Relaxed structures: Y6WO12

In Y6WO12, every W atom was replaced by Mo or Te. Each began in the structure of Y6WO12, and the atoms and the lattice relaxed within its symmetry.

Y6WO12 (R-3), relaxed in PBE (Quantum ESPRESSO):
{"group": "R-3", "cell": {"a": 9.811, "c": 9.37}, "sites": [["O", "18f", 0.0313, 0.223, 0.4001], ["O", "18f", 0.0354, 0.1818, 0.8873], ["W", "3a", 0, 0, 0], ["Y", "18f", 0.0411, 0.254, 0.6434]]}

Y6TeO12 (R-3), relaxed in PBE (Quantum ESPRESSO) (doubtful):
{"group": "R-3", "cell": {"a": 9.847, "c": 9.4}, "sites": [["O", "18f", 0.0313, 0.2237, 0.4009], ["O", "18f", 0.0401, 0.1872, 0.8882], ["Te", "3a", 0, 0, 0], ["Y", "18f", 0.0406, 0.2526, 0.6432]]}
